Orthorhombic Ti3PdPt2Ge2Si from first principles

Ti3PdPt2Ge2Si was built from Ti3Pd3Ge2Si (P-62m) by replacing 66.7% of the Pd by Pt in an ordered pattern.

VASP relaxed the cell in r2SCAN, with PBE PAW potentials (Si, Ti_sv, Ge_d, Pd, Pt), a 500 eV cutoff, Gaussian smearing of 0.1 eV. That geometry also served for the hybrid HSE06 (VASP). A copy was also relaxed with PBEsol (VASP) and the machine-learned potential PET-OMat-S.

Computing times, on virtual CPUs of a shared Intel Xeon server
Method | k-points | One run
r2SCAN (VASP) | 6×6×9 | not given
r2SCAN (GPAW) | 6×6×9 | 4.1 min on 8 CPUs
PBEsol (VASP) | 6×6×9 | not given
r2SCAN-L (VASP) | 6×6×9 | not given
HSE06 (VASP) | 6×6×8 | not given
PET-OMat-S | n/a | under 1 s on 1 CPU
One run is the wall time to compute the 9-atom cell from scratch, at fixed geometry with those k-points, plus any analysis of its bands, orbitals and charges, which differs between methods. HSE06 (VASP) takes its exact exchange from every second k-point along each axis.

HSE06 tends to make a metal's bands too wide and its moments too large, so a GGA is often nearer to measurement. The density of states is a broadened average over interpolated bands, and can be 20% or more from the value at the Fermi level itself. A review of the runs doubts the density of states, as the average over energy may be far from the value at the Fermi level itself, and can even change the other way.

The crystal is orthorhombic (Amm2). Its primitive cell in POSCAR format:
Ti3PdPt2Ge2Si
1.0
6.5193 0.0175 0
-3.2445 5.6547 0
0 0 3.7295
Si Ti Ge Pt Pd
1 3 2 2 1
Direct
0.9997 0.9997 0
0.4119 0.0002 0
0.5909 0.5909 0
0.0002 0.4119 0
0.3324 0.6657 0.5
0.6657 0.3324 0.5
0.7462 0.9988 0.5
0.9988 0.7462 0.5
0.2541 0.2541 0.5

At 0 K, PET-OMat-S finds no imaginary vibration in a supercell of 72 atoms. Its r2SCAN energy of mixing from Ti3Pd3Ge2Si and Ti3Pt3Ge2Si in the P-62m structure is −5 meV/atom.

Formation energy (eV/atom): r2SCAN gives −0.857, PBEsol gives −0.870, PET-OMat-S gives −0.784
Volume per atom (Å³): r2SCAN gives 15.30, PBEsol gives 15.03, PET-OMat-S gives 15.56
Bulk modulus (GPa): PET-OMat-S gives 164
Density of states within 0.4 eV of E_F (states/eV per atom): r2SCAN gives 0.60, HSE06 gives 0.40, PBEsol gives 0.65

It has no band gap in r2SCAN, and the states at the Fermi level are mainly Ti d. It has none in HSE06 either.